Zr2WSiGe (P2/m)

This crystal was modelled from Zr2WSi2 (P4/mbm) by making a 4 + 4 superlattice of Si and Ge (100) planes (on the ordered crystal's own axes).

How was it computed?
VASP relaxed the cell in r2SCAN, with PBE PAW potentials (Si, Ge_d, Zr_sv, W_sv), a 500 eV cutoff, Gaussian smearing of 0.1 eV. A copy was also relaxed with PBEsol (GPAW) and the machine-learned potential PET-MAD-S 1.6.

Computing times, on virtual CPUs of a shared Intel Xeon server
Method | k-points | One run
r2SCAN (VASP) | 9×5×3 | not given
PBEsol (GPAW) | 9×5×3 | 8 min on 8 CPUs
MGGAC (VASP) | 9×5×3 | not given
PET-MAD-S 1.6 | n/a | under 1 s on 1 CPU
One run is the wall time to compute the 20-atom cell from scratch, at fixed geometry with those k-points, plus any analysis of its bands, orbitals and charges, which differs between methods.

The density of states is a broadened average over interpolated bands, and can be 20% or more from the value at the Fermi level itself.

What does the calculation predict?
Property | r2SCAN | PBEsol | PET-MAD-S 1.6
Formation energy (eV/atom) | −0.715 | −0.741 | −0.703
Volume per atom (Å³) | 17.40 | 17.02 | 17.33
Bulk modulus (GPa) | n/a | n/a | 151
Density of states within 0.4 eV of E_F (states/eV per atom) | 0.33 | 0.37 | n/a

It has no band gap in r2SCAN, and the states at the Fermi level are mainly W d and Zr d.

What is known of its stability?
At 0 K, PET-MAD-S 1.6 finds no imaginary vibration in a supercell of 80 atoms.

Where are the atoms?
Monoclinic, P2/m (No. 10), with a = 6.733 Å, b = 3.811 Å, c = 13.560 Å, β = 90.0°
Ge 2n (0.127, 1/2, 0.3126), 2n (0.370, 1/2, 0.5673)
Si 2n (0.131, 1/2, 0.8183), 2n (0.372, 1/2, 0.0638)
Zr 2m (0.319, 0, 0.4149), 2m (0.674, 0, 0.0853), 2m (0.180, 0, 0.6692), 2m (0.175, 0, 0.1601)
W 1b (0, 1/2, 0), 1f (0, 1/2, 1/2), 2n (0.501, 1/2, 0.2463)